Relaxed structures: ZrNiCuAl

In ZrNiCuAl, one Zr atom in 8 (8-fold site) was replaced by Na, Ti or Hf. All runs used one cell of 32 atoms, in which the atoms and the lattice relaxed.

ZrNiCuAl (P-6m2), relaxed in r2SCAN+SOC:
{"group": "P-6m2", "cell": {"a": 4.143, "c": 8.0}, "sites": [["Al", "2h", "1/3", "2/3", 0.258], ["Cu", "2g", 0, 0, 0.1637], ["Ni", "2i", "2/3", "1/3", 0.3297], ["Zr", "1b", 0, 0, 0.5], ["Zr", "1e", "2/3", "1/3", 0]]}

Na substituting for Zr (8-fold site) in ZrNiCuAl (P-6m2), 1 in 8, relaxed in r2SCAN:
{"group": "P-6m2", "cell": {"a": 8.271, "c": 8.07}, "sites": [["Al", "2i", "2/3", "1/3", 0.2579], ["Al", "6n", 0.1654, 0.3309, 0.2647], ["Cu", "2h", "1/3", "2/3", 0.1642], ["Cu", "6n", 0.3366, 0.1683, 0.1654], ["Na", "1a", 0, 0, 0], ["Ni", "2g", 0, 0, 0.3403], ["Ni", "6n", 0.0016, 0.5008, 0.329], ["Zr", "1d", "1/3", "2/3", 0.5], ["Zr", "3j", 0.5005, 0.001, 0], ["Zr", "3k", 0.3365, 0.1683, 0.5]]}

Na substituting for Zr (8-fold site) in ZrNiCuAl (P-6m2), 1 in 8, relaxed in PBEsol:
{"group": "P-6m2", "cell": {"a": 8.252, "c": 7.981}, "sites": [["Al", "2h", "1/3", "2/3", 0.2568], ["Al", "6n", 0.3307, 0.1653, 0.2631], ["Cu", "2i", "2/3", "1/3", 0.1639], ["Cu", "6n", 0.1685, 0.337, 0.1645], ["Na", "1a", 0, 0, 0], ["Ni", "2g", 0, 0, 0.3417], ["Ni", "6n", 0.5008, 0.0015, 0.3305], ["Zr", "1f", "2/3", "1/3", 0.5], ["Zr", "3j", 0.0002, 0.5001, 0], ["Zr", "3k", 0.1684, 0.3368, 0.5]]}

Na substituting for Zr (8-fold site) in ZrNiCuAl (P-6m2), 1 in 8, relaxed in r2SCAN+SOC:
{"group": "P-6m2", "cell": {"a": 8.271, "c": 8.07}, "sites": [["Al", "2h", "1/3", "2/3", 0.2577], ["Al", "6n", 0.3309, 0.1654, 0.2647], ["Cu", "2i", "2/3", "1/3", 0.1642], ["Cu", "6n", 0.1683, 0.3366, 0.1654], ["Na", "1a", 0, 0, 0], ["Ni", "2g", 0, 0, 0.3403], ["Ni", "6n", 0.5008, 0.0016, 0.3291], ["Zr", "1f", "2/3", "1/3", 0.5], ["Zr", "3j", 0.001, 0.5005, 0], ["Zr", "3k", 0.1683, 0.3366, 0.5]]}

Ti substituting for Zr (8-fold site) in ZrNiCuAl (P-6m2), 1 in 8, relaxed in r2SCAN:
{"group": "P-6m2", "cell": {"a": 8.266, "c": 7.95}, "sites": [["Al", "2h", "1/3", "2/3", 0.2545], ["Al", "6n", 0.3326, 0.1663, 0.2542], ["Cu", "2i", "2/3", "1/3", 0.1627], ["Cu", "6n", 0.1636, 0.3271, 0.1608], ["Ni", "2g", 0, 0, 0.3235], ["Ni", "6n", 0.5002, 0.0005, 0.3299], ["Ti", "1a", 0, 0, 0], ["Zr", "1f", "2/3", "1/3", 0.5], ["Zr", "3j", 0.0021, 0.5011, 0], ["Zr", "3k", 0.1661, 0.3321, 0.5]]}

Ti substituting for Zr (8-fold site) in ZrNiCuAl (P-6m2), 1 in 8, relaxed in PBEsol:
{"group": "P-6m2", "cell": {"a": 8.244, "c": 7.871}, "sites": [["Al", "2h", "1/3", "2/3", 0.2558], ["Al", "6n", 0.3327, 0.1664, 0.2542], ["Cu", "2i", "2/3", "1/3", 0.1619], ["Cu", "6n", 0.1637, 0.3274, 0.1603], ["Ni", "2g", 0, 0, 0.3244], ["Ni", "6n", 0.5002, 0.0004, 0.3309], ["Ti", "1a", 0, 0, 0], ["Zr", "1f", "2/3", "1/3", 0.5], ["Zr", "3j", 0.0021, 0.501, 0], ["Zr", "3k", 0.1657, 0.3314, 0.5]]}

Ti substituting for Zr (8-fold site) in ZrNiCuAl (P-6m2), 1 in 8, relaxed in r2SCAN+SOC:
{"group": "P-6m2", "cell": {"a": 8.265, "c": 7.952}, "sites": [["Al", "2h", "1/3", "2/3", 0.2544], ["Al", "6n", 0.3326, 0.1663, 0.2542], ["Cu", "2i", "2/3", "1/3", 0.1627], ["Cu", "6n", 0.1636, 0.3272, 0.1608], ["Ni", "2g", 0, 0, 0.3234], ["Ni", "6n", 0.5002, 0.0004, 0.3299], ["Ti", "1a", 0, 0, 0], ["Zr", "1f", "2/3", "1/3", 0.5], ["Zr", "3j", 0.0021, 0.5011, 0], ["Zr", "3k", 0.1661, 0.3322, 0.5]]}

Hf substituting for Zr (8-fold site) in ZrNiCuAl (P-6m2), 1 in 8, relaxed in r2SCAN:
{"group": "P-6m2", "cell": {"a": 8.281, "c": 7.993}, "sites": [["Al", "2h", "1/3", "2/3", 0.2559], ["Al", "6n", 0.3328, 0.1664, 0.2577], ["Cu", "2i", "2/3", "1/3", 0.1636], ["Cu", "6n", 0.1658, 0.3317, 0.1629], ["Hf", "1a", 0, 0, 0], ["Ni", "2g", 0, 0, 0.3293], ["Ni", "6n", 0.5001, 0.0001, 0.3296], ["Zr", "1f", "2/3", "1/3", 0.5], ["Zr", "3j", 0.0001, 0.5, 0], ["Zr", "3k", 0.1671, 0.3343, 0.5]]}

Hf substituting for Zr (8-fold site) in ZrNiCuAl (P-6m2), 1 in 8, relaxed in PBEsol:
{"group": "P-6m2", "cell": {"a": 8.261, "c": 7.912}, "sites": [["Al", "2h", "1/3", "2/3", 0.2561], ["Al", "6n", 0.3329, 0.1664, 0.2585], ["Cu", "2i", "2/3", "1/3", 0.1629], ["Cu", "6n", 0.1659, 0.3318, 0.1622], ["Hf", "1a", 0, 0, 0], ["Ni", "2g", 0, 0, 0.3304], ["Ni", "6n", 0.5, 0, 0.3305], ["Zr", "1f", "2/3", "1/3", 0.5], ["Zr", "3j", 0.5, 0, 0], ["Zr", "3k", 0.1672, 0.3345, 0.5]]}

Hf substituting for Zr (8-fold site) in ZrNiCuAl (P-6m2), 1 in 8, relaxed in r2SCAN+SOC:
{"group": "P-6m2", "cell": {"a": 8.28, "c": 7.994}, "sites": [["Al", "2h", "1/3", "2/3", 0.2559], ["Al", "6n", 0.3328, 0.1664, 0.2577], ["Cu", "2i", "2/3", "1/3", 0.1637], ["Cu", "6n", 0.1658, 0.3316, 0.1629], ["Hf", "1a", 0, 0, 0], ["Ni", "2g", 0, 0, 0.3291], ["Ni", "6n", 0.5001, 0.0001, 0.3296], ["Zr", "1f", "2/3", "1/3", 0.5], ["Zr", "3j", 0.0001, 0.5, 0], ["Zr", "3k", 0.1671, 0.3343, 0.5]]}
